Relaxed structures: Cu3P

In Cu3P, every Cu atom was replaced by Li, Ag or Au. Each began in the structure of Cu3P, and the atoms and the lattice relaxed within its symmetry.

Cu3P (P-3m1), unstable to distortion according to a learned potential, relaxed in PBEsol (VASP):
{"group": "P-3m1", "cell": {"a": 3.991, "c": 7.136}, "sites": [["Cu", "2c", 0, 0, 0.193], ["Cu", "2d", "1/3", "2/3", 0.604], ["Cu", "2d", "1/3", "2/3", 0.9551], ["P", "2d", "1/3", "2/3", 0.2783]]}
